Computed properties of PrVO2S (P4/mmm)

PrVO2S was modelled from LaTiO2S (P4/mmm; itself made from LaTiO3 by substitution) by replacing La by Pr, then replacing Ti by V.

We optimised the atoms and lattice with plane-wave PBE in VASP, keeping the symmetry. For comparison we relaxed it with the machine-learned potential PET-OMat-S.

Computing times, on virtual CPUs of a shared server
Method | k-points | One run
PBE (VASP) | 10×10×8 | 4.2 min on 2 CPUs
PET-OMat-S | n/a | under 1 s on 1 CPU
One run is the wall time to compute the 5-atom cell from scratch, at fixed geometry with those k-points, plus any analysis of its bands, orbitals and charges, which differs between methods.

A machine-learned potential finds that this structure, once disturbed, distorts and gains at least 292 meV per atom. The density of states is a broadened average over interpolated bands, and can be 20% or more from the value at the Fermi level itself. In a related crystal, the density of states at E_F still moved on a denser k-mesh. The formation energy's elemental references include the S8 molecule. PBE: Without U the 4f levels lie too near the Fermi level. The spins were started parallel, and another order may lie lower.

The crystal is tetragonal (P4/mmm). Its primitive cell in fractional coordinates:
a, b, c = 3.923, 3.923, 4.737 Å; α, β, γ = 90°, 90°, 90°
O 0 0.5 0.5
O 0.5 0 0.5
S 0.5 0.5 0
V 0.5 0.5 0.5
Pr 0 0 0

Property | PBE | PET-OMat-S
Formation energy (eV/atom) | −2.175 | n/a
Spin moment per atom (μB) | 0.74 | n/a
Volume per atom (Å³) | 14.58 | 15.31
Bulk modulus (GPa) | n/a | 127
Density of states at E_F (states/eV per atom) | 1.89 | n/a

It has no band gap in PBE, and the states at the Fermi level are mainly Pr f and V d.

At 0 K, PET-OMat-S finds it unstable, with imaginary vibration at the zone centre (down to 199i cm⁻¹).